Relaxed structures: HfTiO4

Biaxial strain was applied to HfTiO4 in the (001) plane. Positive strain is tensile. Indices refer to the conventional cell of the ordered crystal (C2/m). The atoms and the rest of the lattice relaxed, so that the only stress is the imposed one.

HfTiO4 (C2/m), -1.6% biaxial strain in the (001) plane, relaxed in PBEsol (VASP):
{"group": "C2/m", "cell": {"a": 10.579, "b": 3.816, "c": 7.788, "beta": 109.54}, "sites": [["Hf", "4i", 0.1317, 0, 0.1847], ["O", "4i", 0.0777, 0, 0.9057], ["O", "4i", 0.0823, 0, 0.4174], ["O", "4i", 0.1541, 0.5, 0.6934], ["O", "4i", 0.1876, 0.5, 0.2049], ["Ti", "4i", 0.1144, 0, 0.6779]]}

HfTiO4 (C2/m), -0.8% biaxial strain in the (001) plane, relaxed in PBEsol (VASP):
{"group": "C2/m", "cell": {"a": 10.666, "b": 3.847, "c": 7.767, "beta": 110.47}, "sites": [["Hf", "4i", 0.1325, 0, 0.1884], ["O", "4i", 0.078, 0, 0.9078], ["O", "4i", 0.082, 0, 0.4195], ["O", "4i", 0.1541, 0.5, 0.6995], ["O", "4i", 0.1866, 0.5, 0.2123], ["Ti", "4i", 0.1152, 0, 0.6814]]}

HfTiO4 (C2/m), +0.8% biaxial strain in the (001) plane, relaxed in PBEsol (VASP):
{"group": "C2/m", "cell": {"a": 10.838, "b": 3.909, "c": 7.71, "beta": 111.68}, "sites": [["Hf", "4i", 0.1344, 0, 0.1938], ["O", "4i", 0.0774, 0, 0.9099], ["O", "4i", 0.0805, 0, 0.4217], ["O", "4i", 0.1559, 0.5, 0.7066], ["O", "4i", 0.1861, 0.5, 0.2194], ["Ti", "4i", 0.1174, 0, 0.6866]]}

HfTiO4 (C2/m), +1.6% biaxial strain in the (001) plane, relaxed in PBEsol (VASP):
{"group": "C2/m", "cell": {"a": 10.924, "b": 3.94, "c": 7.678, "beta": 112.1}, "sites": [["Hf", "4i", 0.1352, 0, 0.1959], ["O", "4i", 0.0769, 0, 0.9105], ["O", "4i", 0.0798, 0, 0.4224], ["O", "4i", 0.1571, 0.5, 0.7092], ["O", "4i", 0.1861, 0.5, 0.2214], ["Ti", "4i", 0.1187, 0, 0.6886]]}

HfTiO4 (C2/m), +1.6% biaxial strain in the (001) plane, other dimensions held, relaxed in PBEsol (VASP):
{"group": "C2/m", "cell": {"a": 10.924, "b": 3.94, "c": 7.756, "beta": 111.46}, "sites": [["Hf", "4i", 0.1343, 0, 0.1933], ["O", "4i", 0.0768, 0, 0.9093], ["O", "4i", 0.0794, 0, 0.4208], ["O", "4i", 0.1576, 0.5, 0.7066], ["O", "4i", 0.1864, 0.5, 0.2192], ["Ti", "4i", 0.1178, 0, 0.6862]]}
